Crystal record: V2NiSi6 (Immm)

V2NiSi6 was built from Co2NiSi6 (Immm; itself made from CoSi2 by substitution) by replacing Co by V.

Method
PBEsol: plane-wave DFT (Quantum ESPRESSO), gave the structure
optB88-vdW: plane-wave DFT (VASP), relaxed for itself

Computing times, on virtual CPUs of a shared server
Method | k-points | One run
PBEsol (Quantum ESPRESSO) | 8×8×8 | 88 s on 8 CPUs
optB88-vdW (VASP) | 8×8×8 | not given
r2SCAN (VASP) | 8×8×8 | not given
One run is the wall time to compute the 9-atom cell from scratch, at fixed geometry with those k-points, plus any analysis of its bands, orbitals and charges, which differs between methods.

The cell's proportions changed by 41% as it relaxed. The density of states is a broadened average over interpolated bands, and can be 20% or more from the value at the Fermi level itself. The properties listed below are for a state with no moment on Ni.

Structure
The crystal is orthorhombic (Immm). Its primitive cell in fractional coordinates:
a, b, c = 3.443, 6.878, 6.564 Å; α, β, γ = 121.59°, 105.2°, 90°
Si 0.169 0.9353 0.3381
Si 0.169 0.4028 0.3381
Si 0.5 0.224 0
Si 0.5 0.776 0
Si 0.831 0.5972 0.6619
Si 0.831 0.0647 0.6619
V 0.6425 0.6425 0.2851
V 0.3575 0.3575 0.7149
Ni 0 0 0

Properties
Method | Formation energy (eV/atom) | Volume per atom (Å³) | Density of states at E_F (states/eV per atom)
PBEsol | −0.297 | 14.00 | 0.47
optB88-vdW | −0.131 | 14.48 | 0.51

It has no band gap in PBEsol, and the states at the Fermi level are mainly V d. The machine-learned potential SevenNet-l3i5 has no result, as it relaxes the crystal to another structure.